Relaxed structures: Ga5P2As3

Biaxial strain was applied to Ga5P2As3 in the (001) plane. Positive strain is tensile. The atoms and the rest of the lattice relaxed, so that the only stress is the imposed one.

Ga5P2As3 (I-4m2), -0.8% biaxial strain in the (001) plane, relaxed in LDA (VASP):
{"group": "I-4m2", "cell": {"a": 3.878, "c": 27.769}, "sites": [["As", "2d", 0, 0.5, 0.75], ["As", "4f", 0, 0.5, 0.5514], ["Ga", "2a", 0, 0, 0], ["Ga", "4e", 0, 0, 0.1986], ["Ga", "4e", 0, 0, 0.3971], ["P", "4f", 0, 0.5, 0.1507]]}

Ga5P2As3 (I-4m2), -1.6% biaxial strain in the (001) plane, relaxed in LDA (VASP):
{"group": "I-4m2", "cell": {"a": 3.846, "c": 27.97}, "sites": [["As", "2d", 0, 0.5, 0.75], ["As", "4f", 0, 0.5, 0.5514], ["Ga", "2a", 0, 0, 0], ["Ga", "4e", 0, 0, 0.1986], ["Ga", "4e", 0, 0, 0.3971], ["P", "4f", 0, 0.5, 0.1507]]}

Ga5P2As3 (I-4m2), -2.4% biaxial strain in the (001) plane, relaxed in LDA (VASP):
{"group": "I-4m2", "cell": {"a": 3.815, "c": 28.169}, "sites": [["As", "2c", 0, 0.5, 0.25], ["As", "4f", 0, 0.5, 0.0514], ["Ga", "2b", 0, 0, 0.5], ["Ga", "4e", 0, 0, 0.1028], ["Ga", "4e", 0, 0, 0.3014], ["P", "4f", 0, 0.5, 0.6507]]}

Ga5P2As3 (I-4m2), -2.4% biaxial strain in the (001) plane, other dimensions held, relaxed in LDA (VASP):
{"group": "I-4m2", "cell": {"a": 3.815, "c": 27.567}, "sites": [["As", "2d", 0, 0.5, 0.75], ["As", "4f", 0, 0.5, 0.5514], ["Ga", "2a", 0, 0, 0], ["Ga", "4e", 0, 0, 0.1986], ["Ga", "4e", 0, 0, 0.3971], ["P", "4f", 0, 0.5, 0.1507]]}
